Relaxed structures: ScHfCu2

A uniaxial stress strained ScHfCu2 along [100]. Positive strain is tensile. The atoms and the rest of the lattice relaxed, so that the only stress is the imposed one.

ScHfCu2 (P4/mmm), relaxed in PBEsol (VASP):
{"group": "P4/mmm", "cell": {"a": 3.195, "c": 6.459}, "sites": [["Cu", "2g", 0, 0, 0.2406], ["Hf", "1c", 0.5, 0.5, 0], ["Sc", "1d", 0.5, 0.5, 0.5]]}

ScHfCu2 (P4/mmm), -0.5% uniaxial strain along [100], relaxed in PBEsol (VASP):
{"group": "Pmmm", "cell": {"a": 3.179, "b": 3.206, "c": 6.464}, "sites": [["Cu", "2q", 0, 0, 0.2408], ["Hf", "1f", 0.5, 0.5, 0], ["Sc", "1h", 0.5, 0.5, 0.5]]}

ScHfCu2 (P4/mmm), +0.5% uniaxial strain along [100], relaxed in PBEsol (VASP):
{"group": "Pmmm", "cell": {"a": 3.184, "b": 3.211, "c": 6.453}, "sites": [["Cu", "2q", 0, 0, 0.2405], ["Hf", "1f", 0.5, 0.5, 0], ["Sc", "1h", 0.5, 0.5, 0.5]]}

ScHfCu2 (P4/mmm), +1% uniaxial strain along [100], relaxed in PBEsol (VASP):
{"group": "Pmmm", "cell": {"a": 3.173, "b": 3.227, "c": 6.448}, "sites": [["Cu", "2q", 0, 0, 0.2404], ["Hf", "1f", 0.5, 0.5, 0], ["Sc", "1h", 0.5, 0.5, 0.5]]}

ScHfCu2 (P4/mmm), +1% uniaxial strain along [100], other dimensions held, relaxed in PBEsol (VASP):
{"group": "Pmmm", "cell": {"a": 3.195, "b": 3.227, "c": 6.458}, "sites": [["Cu", "2q", 0, 0, 0.2392], ["Hf", "1f", 0.5, 0.5, 0], ["Sc", "1h", 0.5, 0.5, 0.5]]}
